Relaxed structures: Au5Sn

The amount of Pd in Au5Sn was varied, by putting it in place of one Au atom (next to 10 Au and 2 Sn) in cells of 24 and 6 atoms. In each cell the atoms and the lattice relaxed.

Pd substituting for Au (next to 10 Au and 2 Sn) in Au5Sn (R32), 5% Pd, relaxed in r2SCAN (VASP):
24
Lattice="-5.0563 3.0265 -4.847 5.0898 2.9386 -4.9382 0.0929 -5.8921 -4.847" pbc="T T T"
Au 0.961 -1.432 -12.161
Au 0.894 1.579 -12.211
Au 0.079 0.062 -9.769
Au 2.634 -1.456 -9.698
Au -2.439 -1.42 -9.679
Au 0.057 2.996 -9.719
Sn 0.136 -2.875 -9.639
Au 3.451 0.035 -7.367
Au 3.459 -2.98 -7.338
Au -1.63 -2.898 -7.265
Pd 0.921 -1.45 -7.316
Au -1.597 0.034 -7.321
Au 0.895 1.473 -7.311
Au -1.642 2.99 -7.316
Sn 2.548 -1.483 -4.993
Au 2.576 1.475 -4.954
Au 0.07 -2.936 -4.934
Au 0.034 0.036 -4.863
Au -2.497 1.521 -4.913
Sn -2.475 -1.445 -4.847
Sn -5.037 2.993 -4.847
Au 0.886 -1.475 -2.471
Au -1.688 0.088 -2.421
Au 0.885 1.48 -2.447

Pd substituting for Au (next to 10 Au and 2 Sn) in Au5Sn (R32), 5% Pd, relaxed in PBE (VASP):
24
Lattice="-5.1063 3.0262 -4.8867 5.1514 2.9742 -4.968 0.0676 -5.9353 -4.8867" pbc="T T T"
Au 0.969 -1.447 -12.252
Au -1.63 0.022 -12.279
Au 0.898 1.584 -12.297
Au 0.068 0.058 -9.853
Au 2.647 -1.458 -9.758
Au 0.056 3.015 -9.775
Sn 0.117 -2.895 -9.713
Au -2.484 -1.442 -9.742
Pd 0.916 -1.457 -7.371
Au -1.612 0.023 -7.378
Au 3.491 0.036 -7.415
Au 0.898 1.473 -7.363
Au -1.661 3.008 -7.371
Au -1.663 -2.94 -7.327
Au 0.052 -2.956 -4.984
Sn 2.562 -1.484 -5.028
Au -2.526 1.524 -4.967
Au 2.603 1.495 -5
Sn -2.517 -1.459 -4.887
Au 0.029 0.035 -4.888
Sn -5.093 3.004 -4.887
Au 0.882 -1.497 -2.489
Au 0.909 1.487 -2.463
Au -1.708 0.08 -2.444

Pd substituting for Au (next to 10 Au and 2 Sn) in Au5Sn (R32), 5% Pd, relaxed in PBEsol (SIESTA):
24
Lattice="-5.0389 2.9379 -4.7741 5.084 2.9353 -4.8245 0.0248 -5.8327 -4.7741" pbc="T T T"
Au 0.924 -1.434 -11.963
Au 0.877 1.523 -11.987
Au 0.045 0.04 -9.605
Sn 0.068 -2.86 -9.504
Au -2.481 -1.439 -9.526
Au 2.578 -1.435 -9.536
Au 0.041 2.946 -9.547
Au -1.667 -2.917 -7.157
Au 3.396 -2.936 -7.201
Pd 0.871 -1.427 -7.186
Au -1.618 0.012 -7.196
Au 3.43 0.025 -7.216
Au 0.869 1.447 -7.177
Au -1.654 2.945 -7.186
Sn 2.513 -1.449 -4.869
Au 0.024 -2.91 -4.837
Sn -2.507 -1.447 -4.774
Au 0.013 0.022 -4.768
Au -2.502 1.478 -4.826
Au 2.557 1.469 -4.846
Sn -5.034 2.93 -4.774
Au 0.85 -1.477 -2.409
Au -1.687 0.042 -2.386
Au 0.89 1.464 -2.398

Pd substituting for Au (next to 10 Au and 2 Sn) in Au5Sn (R32), 20% Pd, relaxed in r2SCAN (VASP):
6
Lattice="5.1298 0.0203 -0.1019 -2.5825 -4.4324 0.1019 0.1066 3.003 -4.7638" pbc="T T T"
Au 0.068 0.032 -4.721
Pd 3.481 0.017 -2.433
Au 0.931 1.5 -2.445
Au 0.889 -1.465 -2.319
Sn 2.512 -4.35 0
Au 2.593 -1.452 -0.043

Pd substituting for Au (next to 10 Au and 2 Sn) in Au5Sn (R32), 20% Pd, relaxed in PBE (VASP):
6
Lattice="5.1681 0.0155 -0.0999 -2.5975 -4.4679 0.0999 0.1018 3.0271 -4.8049" pbc="T T T"
Au 0.067 0.036 -4.75
Pd 3.5 0.023 -2.452
Au 0.945 1.509 -2.458
Au 0.893 -1.489 -2.347
Au 2.608 -1.466 -0.055
Sn 2.537 -4.394 0

Pd substituting for Au (next to 10 Au and 2 Sn) in Au5Sn (R32), 20% Pd, relaxed in PBEsol (SIESTA):
6
Lattice="5.0718 0.016 -0.0716 -2.5498 -4.3843 0.0716 0.0757 2.9559 -4.7267" pbc="T T T"
Au 0.048 0.036 -4.681
Pd 3.42 0.02 -2.399
Au 0.915 1.469 -2.396
Au 0.868 -1.471 -2.331
Sn 2.498 -4.326 0
Au 2.542 -1.436 -0.045
